Computed properties of Ba3PbO5 (P-43m)

This crystal was modelled from Ba3GeO5 (P-43m) by replacing Ge by Pb.

Method
Structure relaxed by HSE06 in the program VASP. Also run on that structure: G0W0@HSE06 (VASP). Relaxed separately: r2SCAN (VASP) and the machine-learned potential MACE-MPA-0.

Computing times, on virtual CPUs of a shared Intel Xeon server
Method | k-points | One run
HSE06 (VASP) | 2×2×2 | not given
r2SCAN (VASP) | 5×5×5 | not given
OFR2 (VASP) | 5×5×5 | not given
MS2 (GPAW) | 5×5×5 | 5.9 min on 2 CPUs
DD-RSH-CAM (VASP) | 3×3×3 | not given
G0W0@HSE06 (VASP) | 3×3×3 | not given
evGW0@r2SCAN (VASP) | 2×2×2 | not given
MACE-MPA-0 | n/a | under 1 s on 1 CPU
One run is the wall time to compute the 9-atom cell from scratch, at fixed geometry with those k-points, plus any analysis of its bands, orbitals and charges, which differs between methods. One run of DD-RSH-CAM (VASP) leaves out the run for its permittivity. Semilocal runs correct the energies, forces and stresses of HSE06 (VASP) for a coarse k-mesh, and a single run's time leaves them out.

The G0W0@HSE06 gap is rough, as its basis and k-mesh aren't fully converged. Spin-orbit coupling is left out of the properties listed below, though the crystal holds Pb. The HSE06 k-mesh is coarse, which can put its gap about 0.1 eV off.

Structure
The crystal is cubic (P-43m). Its primitive cell in fractional coordinates:
a, b, c = 5.755, 5.755, 5.755 Å; α, β, γ = 90°, 90°, 90°
O 0.5 0.5 0.5
O 0.2052 0.2052 0.2052
O 0.2052 0.7948 0.7948
O 0.7948 0.7948 0.2052
O 0.7948 0.2052 0.7948
Pb 0 0 0
Ba 0 0.5 0.5
Ba 0.5 0 0.5
Ba 0.5 0.5 0

Ba has 6 O at 2.67 to 2.88 Å; Pb has 4 O at 2.05 Å.

Properties
Band gap (eV): HSE06 gives 1.89, G0W0@HSE06 gives 2.37, r2SCAN gives 0.94
Formation energy (eV/atom): HSE06 gives −2.079, r2SCAN gives −2.255, MACE-MPA-0 gives −2.190
Volume per atom (Å³): HSE06 gives 21.18, r2SCAN gives 21.34, MACE-MPA-0 gives 22.00
Harmonic-mean electron mass (m_e): r2SCAN gives 0.507
Highest TO phonon at Γ (cm⁻¹): MACE-MPA-0 gives 569

In HSE06 the gap is nearly direct; the valence edge is mainly O p; the conduction edge is mainly O p and Pb s. The self-consistent evGW0@r2SCAN in the program VASP gives a band gap of 1.91 eV.

Stability
At 0 K, HSE06 finds a vibration that is very soft or unstable.